Relaxed structures: Hf3Zr5N8

In Hf3Zr5N8, one N atom in 16 (site 2 of 4) was replaced by C, O or S. All runs used one cell of 32 atoms, in which the atoms and the lattice relaxed.

Hf3Zr5N8 (P-1), relaxed in r2SCAN:
{"group": "P-1", "cell": {"a": 3.226, "b": 5.604, "c": 10.682, "alpha": 94.98, "beta": 98.55, "gamma": 90.06}, "sites": [["Hf", "1c", 0, 0.5, 0], ["Hf", "2i", 0.3748, 0.626, 0.7495], ["N", "2i", 0.0632, 0.1988, 0.1266], ["N", "2i", 0.1857, 0.5565, 0.3715], ["N", "2i", 0.3135, 0.9317, 0.6272], ["N", "2i", 0.4385, 0.3232, 0.877], ["Zr", "1d", 0.5, 0, 0], ["Zr", "2i", 0.1244, 0.8769, 0.249], ["Zr", "2i", 0.2507, 0.2472, 0.5014]]}

Hf3Zr5N8 (P-1), relaxed in PBEsol:
{"group": "P-1", "cell": {"a": 3.206, "b": 5.56, "c": 10.615, "alpha": 95.01, "beta": 98.54, "gamma": 90.08}, "sites": [["Hf", "1c", 0, 0.5, 0], ["Hf", "2i", 0.3749, 0.6257, 0.7496], ["N", "2i", 0.063, 0.1961, 0.1262], ["N", "2i", 0.186, 0.5578, 0.372], ["N", "2i", 0.3133, 0.9332, 0.6266], ["N", "2i", 0.4383, 0.3208, 0.8767], ["Zr", "1d", 0.5, 0, 0], ["Zr", "2i", 0.1246, 0.8762, 0.2493], ["Zr", "2i", 0.2505, 0.2484, 0.501]]}

C substituting for N (site 2 of 4) in Hf3Zr5N8 (P-1), 1 in 16, relaxed in r2SCAN:
32
Lattice="0.0025 6.4656 -0.0047 0.4913 3.237 -5.5905 -10.5817 -1.6204 -0.0028" pbc="T T T"
Zr -10.088 6.465 -5.585
N -6.174 3.235 -5.211
N -6.178 6.467 -5.216
Zr -2.203 3.225 -4.894
Zr -2.203 6.48 -4.897
N -8.841 1.623 -4.491
N -8.837 4.841 -4.491
Zr -4.923 4.853 -4.206
Zr -4.908 8.08 -4.211
N -0.968 4.851 -3.792
C -0.97 8.085 -3.817
Hf -7.619 3.231 -3.5
Hf -7.623 6.466 -3.504
N -3.667 3.243 -3.113
N -3.663 6.457 -3.114
Hf 0.238 3.219 -2.803
Hf 0.238 6.483 -2.807
N -6.433 1.618 -2.481
N -6.434 4.847 -2.484
Hf -2.453 1.617 -2.113
Hf -2.464 4.85 -2.095
N -9.109 -0.003 -1.795
N -9.099 3.232 -1.804
Zr -5.191 -0.002 -1.39
Zr -5.188 3.233 -1.388
N -1.242 3.238 -1.101
N -1.239 6.461 -1.103
Zr -7.872 1.61 -0.692
Zr -7.867 4.85 -0.694
N -3.931 1.614 -0.38
N -3.916 4.85 -0.392
Zr -10.577 -0.003 -0.004

C substituting for N (site 2 of 4) in Hf3Zr5N8 (P-1), 1 in 16, relaxed in PBEsol:
32
Lattice="0.0029 6.4252 -0.0053 0.4893 3.2174 -5.5493 -10.5123 -1.611 -0.0006" pbc="T T T"
Zr -10.018 6.424 -5.546
N -6.127 3.214 -5.18
N -6.129 6.427 -5.183
Zr -2.192 3.21 -4.857
Zr -2.191 6.435 -4.86
N -8.786 1.612 -4.467
N -8.783 4.812 -4.468
Zr -4.89 4.822 -4.17
Zr -4.877 8.031 -4.174
N -0.962 4.821 -3.774
C -0.965 8.034 -3.795
Hf -7.569 3.211 -3.474
Hf -7.573 6.425 -3.477
N -3.646 3.22 -3.096
N -3.642 6.419 -3.098
Hf 0.241 3.204 -2.78
Hf 0.242 6.438 -2.784
N -6.385 1.607 -2.455
N -6.386 4.817 -2.457
Hf -2.44 1.607 -2.092
Hf -2.446 4.82 -2.081
N -9.049 -0.003 -1.77
N -9.037 3.211 -1.78
Zr -5.152 -0.002 -1.384
Zr -5.149 3.212 -1.383
N -1.23 3.217 -1.082
N -1.228 6.422 -1.084
Zr -7.82 1.6 -0.689
Zr -7.816 4.819 -0.691
N -3.911 1.604 -0.372
N -3.895 4.819 -0.38
Zr -10.509 -0.004 -0.002

O substituting for N (site 2 of 4) in Hf3Zr5N8 (P-1), 1 in 16, relaxed in r2SCAN:
32
Lattice="0.0054 6.4496 0.0004 0.4929 3.2249 -5.5908 -10.5653 -1.6213 -0.0023" pbc="T T T"
N -6.169 3.218 -5.213
N -6.164 6.445 -5.207
Zr -2.224 3.273 -4.934
Zr -2.221 6.395 -4.933
N -8.841 1.598 -4.465
N -8.844 4.836 -4.469
Zr -4.873 4.832 -4.215
Zr -4.885 8.057 -4.214
N -0.958 4.837 -3.779
O -0.959 8.061 -3.762
Hf -7.606 3.22 -3.509
Hf -7.607 6.443 -3.504
N -3.635 3.209 -3.114
N -3.637 6.46 -3.113
Hf -10.283 1.655 -2.758
Hf -10.279 4.779 -2.757
N -6.421 1.604 -2.483
N -6.415 4.834 -2.481
Hf -2.462 4.837 -2.094
Hf -2.505 1.61 -2.029
N -9.114 -0.006 -1.828
N -9.081 3.216 -1.822
Zr -5.172 -0.008 -1.378
Zr -5.171 3.223 -1.38
N -1.24 3.217 -1.124
N -1.238 6.455 -1.124
Zr -7.89 1.612 -0.689
Zr -7.896 4.824 -0.691
N -3.929 1.609 -0.394
N -3.888 4.833 -0.373
Zr -10.525 3.218 -0.053
Zr -10.563 -0.012 -0.006

O substituting for N (site 2 of 4) in Hf3Zr5N8 (P-1), 1 in 16, relaxed in PBEsol:
32
Lattice="0.0057 6.4099 0.0003 0.4915 3.2051 -5.5449 -10.4989 -1.6118 0.0006" pbc="T T T"
N -6.121 3.199 -5.175
N -6.118 6.404 -5.171
Zr -2.206 3.242 -4.886
Zr -2.201 6.367 -4.885
N -8.786 4.807 -4.451
N -8.785 1.587 -4.449
Zr -4.855 4.801 -4.168
Zr -4.86 8.008 -4.169
N -0.958 4.807 -3.764
O -0.954 8.011 -3.744
Hf -7.56 3.199 -3.475
Hf -7.559 6.403 -3.47
N -3.617 3.192 -3.096
N -3.619 6.416 -3.096
Hf -10.222 1.64 -2.741
Hf -10.218 4.752 -2.741
N -6.375 1.595 -2.453
N -6.37 4.803 -2.453
Hf -2.442 4.807 -2.076
Hf -2.483 1.6 -2.021
N -9.057 -0.007 -1.792
N -9.029 3.197 -1.781
Zr -5.135 -0.008 -1.374
Zr -5.133 3.204 -1.376
N -1.226 3.196 -1.1
N -1.224 6.416 -1.1
Zr -7.83 1.597 -0.686
Zr -7.83 4.799 -0.687
N -3.901 1.599 -0.373
N -3.873 4.803 -0.363
Zr 0 1.601 0
Zr -10.472 3.196 -0.043

S substituting for N (site 2 of 4) in Hf3Zr5N8 (P-1), 1 in 16, relaxed in r2SCAN:
32
Lattice="0.0041 6.5099 -0.0004 0.4974 3.2556 -5.6405 -10.6798 -1.6342 -0.0024" pbc="T T T"
N -6.239 3.241 -5.26
N -6.228 6.515 -5.242
Zr -2.346 3.388 -5.011
Zr -2.347 6.373 -5.012
N -8.904 1.638 -4.504
N -8.906 4.863 -4.507
Zr -4.937 4.882 -4.26
Zr -4.941 8.129 -4.248
S -0.979 8.136 -3.87
N -0.955 4.882 -3.809
Hf -7.664 3.252 -3.539
Hf -7.696 6.506 -3.538
N -3.715 3.254 -3.126
N -3.713 6.506 -3.124
Hf -10.323 1.732 -2.714
Hf -10.321 4.767 -2.715
N -6.485 1.612 -2.521
N -6.48 4.89 -2.508
Hf -2.479 4.88 -2.111
Hf -2.611 1.626 -1.984
N -9.054 3.248 -1.85
N -9.171 -0.004 -1.817
Zr -5.245 -0.003 -1.395
Zr -5.248 3.251 -1.397
N -1.264 3.251 -1.112
N -1.263 6.512 -1.11
Zr -7.955 1.643 -0.701
Zr -7.973 4.858 -0.701
N -4.1 1.624 -0.43
N -3.962 4.879 -0.399
Zr -10.525 3.249 -0.132
Zr 0.001 1.628 -0.007

S substituting for N (site 2 of 4) in Hf3Zr5N8 (P-1), 1 in 16, relaxed in PBEsol:
32
Lattice="0.0057 6.4678 -0.0004 0.4968 3.2347 -5.592 -10.6074 -1.6263 0.0014" pbc="T T T"
N -6.183 3.221 -5.215
N -6.18 6.47 -5.204
Zr -2.317 3.347 -4.966
Zr -2.315 6.35 -4.967
N -8.846 1.619 -4.486
N -8.845 4.835 -4.488
Zr -4.921 4.848 -4.206
Zr -4.911 8.078 -4.203
N -0.958 4.85 -3.794
S -0.972 8.084 -3.832
Hf -7.617 3.229 -3.503
Hf -7.64 6.463 -3.5
N -3.689 3.236 -3.111
N -3.688 6.461 -3.111
Hf -10.255 1.713 -2.706
Hf -10.251 4.739 -2.708
N -6.437 1.603 -2.486
N -6.433 4.854 -2.478
Hf -2.461 4.849 -2.093
Hf -2.588 1.616 -1.976
N -9.114 -0.006 -1.784
N -9.004 3.225 -1.797
Zr -5.207 -0.007 -1.389
Zr -5.208 3.232 -1.39
N -1.245 3.23 -1.094
N -1.242 6.469 -1.093
Zr -7.885 1.616 -0.691
Zr -7.895 4.838 -0.692
N -4.062 1.613 -0.397
N -3.94 4.846 -0.385
Zr -10.475 3.224 -0.115
Zr 0 1.617 -0.002
